Computed properties of Zr2ScAl9 (P-3m1)

This crystal was derived from ScAl3 (Pm-3m) by replacing 66.7% of the Sc by Zr in an ordered pattern.

How was it computed?
The geometry is from r2SCAN (VASP, 450 eV cutoff) under symmetry constraints. Values from LDA (ABINIT) follow a separate relaxation.

Computing times, on virtual CPUs of a shared Intel Xeon server
Method | k-points | One run
r2SCAN (VASP) | 6×6×5 | not given
LDA (ABINIT) | 6×6×5 | 4.9 min on 16 CPUs
MS-B86bl (VASP) | 6×6×5 | not given
HSEsol (VASP) | 6×6×6 | not given
One run is the wall time to compute the 12-atom cell from scratch, at fixed geometry with those k-points, plus any analysis of its bands, orbitals and charges, which differs between methods. HSEsol (VASP) takes its exact exchange from every second k-point along each axis.

The thermal expansion is from quasi-harmonic theory to first order, for the perfect crystal. Against 74 measured crystals, r2SCAN's mean coefficient was typically 10% off, and one time in ten 30% or more. PBEsol's was no worse, at 9% and 21%. The phonons were computed in supercells, with k-meshes of their own and a smearing of 0.3 eV. The heat capacity is that of harmonic phonons and any free electrons at the static lattice, with the work of expansion. Against 65 measured crystals, the heat capacity in r2SCAN or PBEsol was typically 1.5% off, and one time in ten 5% or more.

Where are the atoms?
The crystal is trigonal (P-3m1). Its primitive cell in POSCAR format:
Zr2ScAl9
1.0
4.0889 0 4.0889
0 4.0889 4.0889
-4.0723 -4.0723 4.0723
Al Zr Sc
9 2 1
Direct
0.0011 0.4995 0.0013
0.3333 0.8333 0.3333
0.6656 0.1672 0.6654
0.4995 0.0011 0.0013
0.8333 0.3333 0.3333
0.1672 0.6656 0.6654
0.1672 0.1672 0.6654
0.4995 0.4995 0.0013
0.8333 0.8333 0.3333
0 0 0.9985
0.6667 0.6667 0.6682
0.3333 0.3333 0.3333

What does the calculation predict?
Property | r2SCAN | LDA
Formation energy (eV/atom) | −0.505 | −0.505
Volume per atom (Å³) | 17.02 | 16.39
Mean linear thermal expansion coefficient at 300 K (10⁻⁶/K) | 10.9 | n/a
Heat capacity at constant pressure at 300 K (J/(K·mol of atoms)) | 22.8 | n/a

It has no band gap in r2SCAN, and the states at the Fermi level are mainly Zr d, Sc d and Al p. It has none in HSEsol either.

What is known of its stability?
At 0 K, r2SCAN finds no imaginary vibration at the zone centre.